Relaxed structures: VOF3

In VOF3, every F atom was replaced by H, Cl or Br. Each began in the structure of VOF3, and the atoms and the lattice relaxed within its symmetry.

VOF3 (Aem2), relaxed in rev-vdW-DF2 (VASP) (doubtful):
{"group": "Aem2", "cell": {"a": 5.591, "b": 8.177, "c": 5.553}, "sites": [["F", "4c", 0.4929, 0.25, 0.0867], ["F", "8d", 0.2462, 0.0444, 0.3395], ["O", "4c", 0.0206, 0.25, 0.0426], ["V", "4c", 0.222, 0.25, 0.2523]]}

VOF3 (Aem2), relaxed in vdW-DF3-opt1 (Quantum ESPRESSO):
{"group": "Aem2", "cell": {"a": 5.518, "b": 8.068, "c": 5.505}, "sites": [["F", "4c", 0.497, 0.25, 0.5791], ["F", "8d", 0.2477, 0.0423, 0.8313], ["O", "4c", 0.0204, 0.25, 0.5351], ["V", "4c", 0.2238, 0.25, 0.7459]]}

VOH3 (Aem2), spin-polarized, unstable to distortion according to a learned potential, relaxed in rev-vdW-DF2 (VASP):
{"group": "Aem2", "cell": {"a": 4.875, "b": 8.404, "c": 5.365}, "sites": [["H", "4c", 0.4674, 0.25, 0.5294], ["H", "8d", 0.4559, 0.0385, 0.3003], ["O", "4c", 0.0242, 0.25, 0.0801], ["V", "4c", 0.2367, 0.25, 0.8127]]}

VOCl3 (Aem2), relaxed in rev-vdW-DF2 (VASP):
{"group": "Aem2", "cell": {"a": 8.05, "b": 10.715, "c": 6.252}, "sites": [["Cl", "4c", 0.3408, 0.25, 0.9191], ["Cl", "8d", 0.2603, 0.0831, 0.3875], ["O", "4c", 0.0132, 0.25, 0.1535], ["V", "4c", 0.2048, 0.25, 0.2131]]}

VOBr3 (Aem2), relaxed in vdW-DF3-opt1 (Quantum ESPRESSO):
{"group": "Aem2", "cell": {"a": 8.137, "b": 11.197, "c": 6.446}, "sites": [["Br", "4c", 0.343, 0.25, 0.4026], ["Br", "8d", 0.2515, 0.0789, 0.8857], ["O", "4c", 0.0086, 0.25, 0.644], ["V", "4c", 0.1964, 0.25, 0.7048]]}
